Cu2Sc2Se2TeS (P1)

Cu2Sc2Se2TeS was derived from CuAlSeTe (Cc) by replacing 50% of the Te by S in an ordered pattern, then replacing Al by Sc.

How was it computed?
We optimised the atoms and lattice with plane-wave r2SCAN in VASP. We then ran the hybrid HSE06 (VASP) on the result.

Computing times, on virtual CPUs of a shared AMD EPYC server
Method | k-points | One run
r2SCAN (VASP) | 5×5×5 | not given
r2SCAN (GPAW) | 5×5×5 | 15 min on 8 CPUs
r2SCAN0 (VASP) | 3×3×3 | not given
HSE06 (VASP) | 3×3×3 | not given
One run is the wall time to compute the 8-atom cell from scratch, at fixed geometry with those k-points, plus any analysis of its bands, orbitals and charges, which differs between methods.

An atom moved by 1.1 Å as the cell relaxed, so its bonds may not be those that it was built with. The cell's proportions changed by 53% as it relaxed. Spin-orbit coupling is left out of the properties listed below, though the crystal holds Te. The formation energy's elemental references include the S8 molecule.

Where are the atoms?
{"space_group": "P1 (No. 1)", "abc_angstrom": [4.156, 6.365, 7.363], "angles": [65.23, 74.44, 89.94], "sites": [["Sc", "1a", 0.3553, 0.1538, 0.5229], ["Sc", "1a", 0.63, 0.4, 0.9821], ["Cu", "1a", 0.8821, 0.9031, 0.9688], ["Cu", "1a", 0.0643, 0.5971, 0.525], ["Se", "1a", 0.4984, 0.5781, 0.2494], ["Se", "1a", 0.2247, 0.6902, 0.7824], ["S", "1a", 0.7614, 0.2233, 0.7147], ["Te", "1a", 0.9896, 0.0502, 0.2532]]}

What does the calculation predict?
Property | Method and value
Band gap (eV) | r2SCAN gives 0.60, HSE06 gives 1.11
Formation energy (eV/atom) | r2SCAN gives −1.157
Volume per atom (Å³) | r2SCAN gives 21.12
Harmonic-mean electron mass (m_e) | r2SCAN gives 0.518

In r2SCAN the gap is indirect; the valence edge is mainly Se p, Cu d and Te p; the conduction edge is mainly Sc d. r2SCAN0 typically makes a semiconductor's gap 0.7 eV too wide. The hybrid r2SCAN0 in the program VASP disagrees on the band gap, giving 1.98 eV. PBEsol in the program VASP disagrees on the band gap, giving 0.21 eV.

What is known of its stability?
At 0 K, the machine-learned potential PET-OMAD-S finds no imaginary vibration in a supercell of 32 atoms.